Relaxed structures: Cu3Al

In Cu3Al, every Al atom was replaced by Ti or Ni. Each began in the structure of Cu3Al, and the atoms and the lattice relaxed within its symmetry.

Cu3Al (Fm-3m), relaxed in LDA (GPAW):
{"group": "Fm-3m", "cell": {"a": 5.702}, "sites": [["Al", "4b", 0, 0, 0.5], ["Cu", "4a", 0, 0, 0], ["Cu", "8c", 0.25, 0.25, 0.25]]}

Cu3Ti (Fm-3m), relaxed in LDA (GPAW):
{"group": "Fm-3m", "cell": {"a": 5.77}, "sites": [["Cu", "4a", 0, 0, 0], ["Cu", "8c", 0.25, 0.25, 0.25], ["Ti", "4b", 0, 0, 0.5]]}

Cu3Ti (Fm-3m), relaxed in OFR2 (VASP):
{"group": "Fm-3m", "cell": {"a": 5.846}, "sites": [["Cu", "4a", 0, 0, 0], ["Cu", "8c", 0.25, 0.25, 0.25], ["Ti", "4b", 0, 0, 0.5]]}

Cu3Ni (Fm-3m), relaxed in r2SCAN (VASP):
{"group": "Fm-3m", "cell": {"a": 5.636}, "sites": [["Cu", "4a", 0, 0, 0], ["Cu", "8c", 0.25, 0.25, 0.25], ["Ni", "4b", 0, 0, 0.5]]}

Cu3Ni (Fm-3m), relaxed in PBEsol (VASP):
{"group": "Fm-3m", "cell": {"a": 5.619}, "sites": [["Cu", "4a", 0, 0, 0], ["Cu", "8c", 0.25, 0.25, 0.25], ["Ni", "4b", 0, 0, 0.5]]}

Cu3Ni (Fm-3m), relaxed in LDA (GPAW):
{"group": "Fm-3m", "cell": {"a": 5.549}, "sites": [["Cu", "4a", 0, 0, 0], ["Cu", "8c", 0.25, 0.25, 0.25], ["Ni", "4b", 0, 0, 0.5]]}

Cu3Ni (Fm-3m), relaxed in OFR2 (VASP):
{"group": "Fm-3m", "cell": {"a": 5.614}, "sites": [["Cu", "4a", 0, 0, 0], ["Cu", "8c", 0.25, 0.25, 0.25], ["Ni", "4b", 0, 0, 0.5]]}

Cu3Ni (Fm-3m), held on the lattice of Cu3Al, spin-polarized, relaxed in r2SCAN (VASP):
{"group": "Fm-3m", "cell": {"a": 5.784}, "sites": [["Cu", "4a", 0, 0, 0], ["Cu", "8c", 0.25, 0.25, 0.25], ["Ni", "4b", 0, 0, 0.5]]}

Cu3Ni (Fm-3m), held on the lattice of Cu3Al, spin-polarized, relaxed in PBEsol (VASP):
{"group": "Fm-3m", "cell": {"a": 5.773}, "sites": [["Cu", "4a", 0, 0, 0], ["Cu", "8c", 0.25, 0.25, 0.25], ["Ni", "4b", 0, 0, 0.5]]}

Cu3Ni (Fm-3m), held on the lattice of Cu3Al, spin-polarized, relaxed in LDA (GPAW):
{"group": "Fm-3m", "cell": {"a": 5.702}, "sites": [["Cu", "4a", 0, 0, 0], ["Cu", "8c", 0.25, 0.25, 0.25], ["Ni", "4b", 0, 0, 0.5]]}

Cu3Ni (Fm-3m), held on the lattice of Cu3Al, spin-polarized, relaxed in OFR2 (VASP):
{"group": "Fm-3m", "cell": {"a": 5.765}, "sites": [["Cu", "4a", 0, 0, 0], ["Cu", "8c", 0.25, 0.25, 0.25], ["Ni", "4b", 0, 0, 0.5]]}
